Trigonal LiAlS2 from first principles

This crystal was built from LiAlSe2 (R3m; itself made from ZnSe by substitution) by replacing Se by S.

How was it computed?
We optimised the atoms and lattice with plane-wave PBEsol in Quantum ESPRESSO, keeping the symmetry. We then ran G0W0@PBE (VASP) on the result. For comparison we relaxed it with the machine-learned potential PET-OMat-S and LAK (VASP).

The G0W0@PBE gap is rough, as its k-mesh is coarse. The formation energy's elemental references include the S8 molecule.

What does the calculation predict?
Property | Method and value
Band gap (eV) | PBEsol gives 1.55, G0W0@PBE gives 3.35, LAK gives 2.43
Formation energy (eV/atom) | PBEsol gives −1.148, PET-OMat-S gives −1.156, LAK gives −1.364
Volume per atom (Å³) | PBEsol gives 19.46, PET-OMat-S gives 20.12, LAK gives 19.87
Mean static permittivity | PBEsol gives 8.1
Bulk modulus (GPa) | PET-OMat-S gives 38
Harmonic-mean electron mass (m_e) | PBEsol gives 0.265, LAK gives 0.305

In PBEsol the gap is direct; the valence edge is mainly S p; the conduction edge is mainly Al s and S s.

What is known of its stability?
At 0 K, PBEsol finds no imaginary vibration at the zone centre.

Where are the atoms?
The crystal is trigonal (R3m). Its primitive cell in extended XYZ format, in Å:
4
Lattice="1.8753 3.2482 0 -1.8753 3.2482 0 0 -2.1655 6.3881" pbc="T T T"
Li 0 4.331 6.236
Al 0 2.165 3.393
S 0 2.165 5.521
S 0 0 2.417

Li has 4 S at 2.28 to 2.57 Å; Al has 4 S at 2.13 to 2.38 Å.

Computing times, on virtual CPUs of a shared server
Method | k-points | One run
PBEsol (Quantum ESPRESSO) | 8×8×8 | 62 s on 1 CPU
LAK (VASP) | 8×8×8 | not given
r2SCANh (VASP) | 5×5×5 | not given
G0W0@PBE (VASP) | 4×4×4 | not given
PET-OMat-S | n/a | under 1 s on 1 CPU
One run is the wall time to compute the 4-atom cell from scratch, at fixed geometry with those k-points, plus any analysis of its bands, orbitals and charges, which differs between methods.